Crystal record: Ag3SCl2 (Immm)

This crystal was built from Ag3SF2 (Immm) by replacing F by Cl.

VASP relaxed the cell in r2SCAN, with PBE PAW potentials (S, Cl, Ag), a 520 eV cutoff, Gaussian smearing of 0.1 eV. That geometry also served for the hybrid HSE06 (VASP). A copy was also relaxed with PBEsol (VASP) and the machine-learned potential SevenNet-l3i5.

Computing times, on virtual CPUs of a shared Intel Xeon server
Method | k-points | One run
r2SCAN (VASP) | 10×10×10 | not given
r2SCAN (GPAW) | 10×10×10 | 9.7 min on 8 CPUs
PBEsol (VASP) | 10×10×10 | not given
MGGAC (VASP) | 10×10×10 | not given
r2SCAN+rVV10 (VASP) | 10×10×10 | not given
HSE06 (VASP) | 10×10×10 | not given
SevenNet-l3i5 | n/a | under 1 s on 1 CPU
One run is the wall time to compute the 6-atom cell from scratch, at fixed geometry with those k-points, plus any analysis of its bands, orbitals and charges, which differs between methods. HSE06 (VASP) takes its exact exchange from every second k-point along each axis.

A machine-learned potential finds that this structure, once disturbed, distorts and gains at least 38 meV per atom. The formation energy's elemental references include the S8 molecule. HSE06 tends to make a metal's bands too wide and its moments too large, so a GGA is often nearer to measurement. The density of states is a broadened average over interpolated bands, and can be 20% or more from the value at the Fermi level itself.

Orthorhombic, Immm (No. 71), with a = 3.648 Å, b = 5.672 Å, c = 11.713 Å
Cl 4j (1/2, 0, 0.1809)
S 2d (0, 1/2, 0)
Ag 2a (0, 0, 0), 4i (0, 0, 0.3494)

Property | r2SCAN | HSE06 | PBEsol | SevenNet-l3i5
Formation energy (eV/atom) | −0.394 | n/a | −0.253 | −0.254
Volume per atom (Å³) | 20.20 | n/a | 19.17 | 20.80
Bulk modulus (GPa) | n/a | n/a | n/a | 43
Density of states at E_F (states/eV per atom) | 0.36 | 0.25 | 0.38 | n/a

It has no band gap in r2SCAN, and the states at the Fermi level are mainly Ag d and S p. It has none in HSE06 either.

At 0 K, SevenNet-l3i5 finds it unstable, with imaginary vibration in a supercell of 48 atoms (down to 45i cm⁻¹).